Computed properties of B5N4As (I-4m2)

This crystal was built from B5N4P (I-4m2; itself made from BN by substitution) by replacing P by As.

How was it computed?
VASP relaxed the cell in r2SCAN, with PBE PAW potentials (B, N, As), a 520 eV cutoff, Gaussian smearing of 0.1 eV. That geometry also served for the hybrid HSE06 (VASP). A copy was also relaxed with PBEsol (VASP) and the machine-learned potential SevenNet-l3i5.

Computing times, on virtual CPUs of a shared Intel Xeon server
Method | k-points | One run
r2SCAN (VASP) | 11×11×11 | 4.1 min on 1 CPU
PBEsol (VASP) | 11×11×11 | 1.9 min on 1 CPU
SCAN (VASP) | 11×11×11 | 8.7 min on 1 CPU
HSE06 (VASP) | 12×12×12 | 69 min on 16 CPUs
SevenNet-l3i5 | n/a | 1.2 s on 1 CPU
One run is the wall time to compute the 10-atom cell from scratch, at fixed geometry with those k-points, plus any analysis of its bands, orbitals and charges, which differs between methods. HSE06 (VASP) takes its exact exchange from every second k-point along each axis.

The hardness isn't simulated, but is estimated as 0.151 times the shear modulus, by Teter's empirical rule. In tests on known covalent crystals, that was typically within 20% of the measured hardness, and at times 50% off. It leaves out the hardening of real samples by alloying, dopants and other defects. The density of states is a broadened average over interpolated bands, and can be 20% or more from the value at the Fermi level itself.

Where are the atoms?
The crystal is tetragonal, I-4m2 (No. 119), with a = 2.727 Å, c = 19.397 Å. Its sites are B 4e (0, 0, 0.1794), 4e (0, 0, 0.4097), 2a (0, 0, 0); N 4f (1/2, 0, 0.1352), 4f (0, 1/2, 0.0452); As 2c (0, 1/2, 1/4).

What is known of its stability?
At 0 K, PBEsol finds no imaginary vibration at the zone centre.

What does the calculation predict?
Property | Method and value
Band gap (eV) | r2SCAN gives 0.19, HSE06 gives 0.75, PBEsol gives 0.00
Formation energy (eV/atom) | r2SCAN gives −0.622, PBEsol gives −0.663, SevenNet-l3i5 gives −0.751
Volume per atom (Å³) | r2SCAN gives 7.21, PBEsol gives 7.15, SevenNet-l3i5 gives 7.13
Bulk modulus (GPa) | PBEsol gives 301, SevenNet-l3i5 gives 285
Vickers hardness estimate (GPa) | PBEsol gives 35.2, SevenNet-l3i5 gives 20.8
Density of states at E_F (states/eV per atom) | PBEsol gives 0.06

The tight-binding model GFN1-xTB disagrees on the band gap, giving 2.03 eV.